Relaxed structures: Li2TaNbO6

One point defect at a time was put into Li2TaNbO6: Li vacancy (site 1 of 2); Ta-on-Li antisite (site 1 of 2); Li vacancy (site 2 of 2). The perfect cell has 40 atoms. Its lattice was held, and the atoms relaxed.

A neutral Ta-on-Li antisite (site 1 of 2) in Li2TaNbO6 (R3), 40-atom cell, spin-polarized, relaxed in PBEsol (VASP):
{"group": "R3", "cell": {"a": 10.276, "c": 13.793}, "sites": [["Li", "3a", 0, 0, 0.2105], ["Li", "9b", 0.0071, 0.5045, 0.7201], ["Li", "9b", 0.1696, 0.8293, 0.5549], ["Nb", "3a", 0, 0, 0.5061], ["Nb", "9b", 0.1653, 0.8276, 0.8387], ["O", "9b", 0.0179, 0.1723, 0.4319], ["O", "9b", 0.0213, 0.3523, 0.9283], ["O", "9b", 0.0241, 0.6744, 0.4312], ["O", "9b", 0.0259, 0.8529, 0.9294], ["O", "9b", 0.1544, 0.6723, 0.9292], ["O", "9b", 0.1606, 0.4892, 0.4275], ["O", "9b", 0.1637, 0.0208, 0.0947], ["O", "9b", 0.1674, 0.1532, 0.6017], ["Ta", "3a", 0, 0, 0.0026], ["Ta", "3a", 0, 0, 0.6939], ["Ta", "9b", 0.0155, 0.5055, 0.0062]]}
